Monoclinic MoInOCl4 from first principles

MoInOCl4 was derived from MoTlOCl4 (C2) by replacing Tl by In.

Our DFT code relaxed the cell in r2SCAN+rVV10, with our DFT code's soft PAW datasets, plane waves to 500 eV, Gaussian smearing of 0.1 eV. That geometry also served for the hybrid HSE06 (our DFT code) and the hybrid r2SCANh (our DFT code). A copy was also relaxed with rVV10 (our DFT code).

Computing times, on virtual CPUs of a shared AMD EPYC server
Method | k-points | One run
r2SCAN+rVV10 (our DFT code) | 11×11×6 | 4.1 min on 2 CPUs
r2SCAN+rVV10 (VASP) | 11×11×6 | not given
rVV10 (our DFT code) | 11×11×6 | 3.9 min on 2 CPUs
r2SCAN (our DFT code) | 11×11×6 | 2.7 min on 2 CPUs
r2SCANh (our DFT code) | 6×6×3 | 1.9 min on 4 CPUs
HSE06 (our DFT code) | 10×10×6 | 2.3 min on 16 CPUs
PBEsol+DMFT (w2dynamics) | 10×10×6 | not given
One run is the wall time to compute the 7-atom cell from scratch, at fixed geometry with those k-points, plus any analysis of its bands, orbitals and charges, which differs between methods. DMFT's k-points and times are for primitive cells, which can have fewer atoms, and one run covers its bands and all the iterations of its loop.

r2SCANh is a global hybrid on r2SCAN. Bulk MoInOCl4 was computed with parallel spins. At its relaxed geometry under rVV10, the lower of two antiparallel starts ends within 15 meV per magnetic atom, so the true order is left open.

Property | r2SCAN+rVV10 | HSE06 | rVV10 | r2SCANh
Band gap (eV) | 0.39 | 1.25 | 0.14 | 1.09
Formation energy (eV/atom) | −1.356 | n/a | −1.335 | n/a
Spin moment per atom (μB) | 0.14 | 0.14 | 0.14 | 0.14
Volume per atom (Å³) | 23.39 | n/a | 23.73 | n/a
Harmonic-mean hole mass (m_e) | 0.94 | 0.97 | n/a | n/a

In r2SCAN+rVV10 the valence edge is mainly Cl p, Mo d and In s; the conduction edge is mainly Mo d. Dynamical mean-field theory (PBEsol+DMFT in w2dynamics; U = 3.7 eV and J = 0.53 eV on Mo d; a static U of 4 eV on Cl p and 8 eV on O p) describes the paramagnet at 600 K. Such results depend on U and J, and some true Mott insulators stay metals. The paramagnet is a bad metal, in which d electrons of Mo scatter too strongly to form quasiparticles, so it has no mass enhancement. It has unscreened d moments of up to 0.9 μB.

Local-orbital LDA in the program CP2K relaxes the crystal into a higher symmetry, or very nearly so.

data_MoInOCl4
_symmetry_space_group_name_H-M 'C2'
_symmetry_Int_Tables_number 5
_cell_length_a 11.83
_cell_length_b 4.019
_cell_length_c 7.3
_cell_angle_alpha 90
_cell_angle_beta 109.39
_cell_angle_gamma 90
loop_
_atom_site_label
_atom_site_fract_x
_atom_site_fract_y
_atom_site_fract_z
O1 0 0.0057 0.5
Cl1 0.1408 0.5232 0.3414
Cl2 0.3489 0.0247 0.1971
Mo1 0 0.4266 0.5
In1 0 0.9582 0

In has 8 Cl at 3.05 to 3.49 Å; Mo has 4 Cl at 2.36 to 2.37 and 1 O at 1.69 Å.